Relaxed structures: K2ZnF4

One point defect at a time was put into K2ZnF4: F vacancy (2-fold site); Zn vacancy; O interstitial. The perfect cell has 35 atoms. Its lattice was held, and the atoms relaxed.

A neutral F vacancy (2-fold site) in K2ZnF4 (I4/mmm), 35-atom cell, spin-polarized, relaxed in r2SCAN:
{"group": "I4", "cell": {"a": 9.049, "c": 13.042}, "sites": [["F", "2a", 0, 0, 0.6515], ["F", "4b", 0, 0.5, 0.2984], ["F", "8c", 0.0979, 0.2976, 0.4547], ["F", "8c", 0.0986, 0.8013, 0.2989], ["F", "8c", 0.0988, 0.2977, 0.1431], ["F", "8c", 0.1025, 0.7966, 0.8003], ["K", "2a", 0, 0, 0.1564], ["K", "2a", 0, 0, 0.4475], ["K", "8c", 0.0991, 0.2962, 0.6556], ["K", "8c", 0.1043, 0.3111, 0.9439], ["Zn", "2a", 0, 0, 0.8121], ["Zn", "8c", 0.0997, 0.2992, 0.2985]]}

A neutral F vacancy (2-fold site) in K2ZnF4 (I4/mmm), 35-atom cell, spin-polarized, relaxed in PBEsol:
{"group": "I4", "cell": {"a": 9.088, "c": 12.977}, "sites": [["F", "2a", 0, 0, 0.6495], ["F", "4b", 0, 0.5, 0.298], ["F", "8c", 0.0966, 0.2977, 0.4553], ["F", "8c", 0.0986, 0.8012, 0.299], ["F", "8c", 0.0991, 0.297, 0.1427], ["F", "8c", 0.1023, 0.7965, 0.8013], ["K", "2a", 0, 0, 0.1577], ["K", "2a", 0, 0, 0.4467], ["K", "8c", 0.0999, 0.2969, 0.656], ["K", "8c", 0.1046, 0.3115, 0.9436], ["Zn", "2a", 0, 0, 0.8085], ["Zn", "8c", 0.0997, 0.2993, 0.2987]]}

A neutral Zn vacancy in K2ZnF4 (I4/mmm), 35-atom cell, spin-polarized, relaxed in r2SCAN:
{"group": "I4/m", "cell": {"a": 9.049, "c": 13.042}, "sites": [["F", "4c", 0, 0.5, 0], ["F", "4e", 0, 0, 0.176], ["F", "8h", 0.0955, 0.7988, 0.5], ["F", "8h", 0.1116, 0.7847, 0], ["F", "16i", 0.0957, 0.2956, 0.3487], ["K", "4e", 0, 0, 0.3607], ["K", "16i", 0.0892, 0.278, 0.1429], ["Zn", "8h", 0.0961, 0.2996, 0.5]]}

A neutral Zn vacancy in K2ZnF4 (I4/mmm), 35-atom cell, spin-polarized, relaxed in PBEsol:
{"group": "I4/m", "cell": {"a": 9.088, "c": 12.977}, "sites": [["F", "4c", 0, 0.5, 0], ["F", "4e", 0, 0, 0.1772], ["F", "8h", 0.0958, 0.7989, 0.5], ["F", "8h", 0.1115, 0.785, 0], ["F", "16i", 0.0961, 0.2955, 0.3482], ["K", "4e", 0, 0, 0.3617], ["K", "16i", 0.0883, 0.2761, 0.1425], ["Zn", "8h", 0.0961, 0.2997, 0.5]]}

A neutral O interstitial in K2ZnF4 (I4/mmm), 35-atom cell, relaxed in r2SCAN:
36
Lattice="-4.047 -8.094 0 8.094 -4.047 0 -2.0235 6.0705 6.5209" pbc="T T T"
K -2.204 -6.119 1.817
K 2.217 -6.136 1.821
K 2.087 -1.977 1.827
K 6.056 -2.004 1.82
K -2.068 -1.944 1.828
F 4.079 -8.091 1.933
F 4.077 -4.021 1.936
O -0.031 -3.779 1.925
F -0.059 0.035 1.94
F 0.018 -8.123 1.954
F 0.017 -5.123 2.529
F 2.12 -6.108 4.441
F 1.999 -1.981 4.418
F 1.943 2.025 4.43
F -1.995 2.068 4.411
F -2.043 -1.979 4.457
K 4.056 0.075 4.532
K -4.03 -4.032 4.57
K 4.038 -4.04 4.554
K -0.006 0.021 4.558
K -0.027 -3.895 4.683
Zn 2.015 -6.062 6.437
F -2.028 -4.013 6.449
F 1.999 -4.027 6.423
Zn 2.045 -1.997 6.426
F 4.042 -2.023 6.382
F -2.033 0.031 6.439
F 2.066 0.023 6.439
Zn -2.025 2.036 6.41
Zn 2.017 2.053 6.429
F 4.041 2.068 6.402
F -4.054 -2.001 6.49
Zn -2.031 -1.974 6.478
F 0.011 -1.966 6.477
F 0.007 2.023 6.462
F -2.034 4.065 6.496

A neutral O interstitial in K2ZnF4 (I4/mmm), 35-atom cell, relaxed in PBEsol:
36
Lattice="-4.0644 -8.1288 0 8.1288 -4.0644 0 -2.0322 6.0966 6.4884" pbc="T T T"
K 2.227 -6.166 1.81
K -2.216 -6.14 1.804
K -2.071 -1.953 1.814
K 2.094 -1.996 1.813
K 6.08 -2.017 1.808
F 4.101 -8.125 1.927
F 4.105 -4.044 1.932
O -0.034 -3.784 1.897
F -0.069 0.055 1.935
F 0.019 -8.169 1.955
F 0.018 -5.118 2.515
F 2.149 -6.151 4.414
F -2.053 -1.993 4.434
F 1.987 -1.987 4.389
F 1.94 2.022 4.401
F -1.992 2.085 4.386
K 4.058 -4.072 4.539
K -0.002 0.026 4.543
K 4.074 0.07 4.519
K -4.048 -4.055 4.555
K -0.034 -3.887 4.667
F 4.056 -2.04 6.329
Zn 2.023 -6.086 6.405
F -2.037 -4.033 6.415
F 2.005 -4.044 6.382
Zn 2.053 -2.006 6.393
F -2.043 0.028 6.399
F 2.081 0.021 6.413
Zn -2.033 2.044 6.375
F 0.011 2.026 6.436
Zn 2.028 2.059 6.396
F 4.058 2.081 6.354
F -4.071 -2.009 6.473
Zn -2.042 -1.984 6.451
F 0.009 -1.972 6.454
F -2.047 4.087 6.476
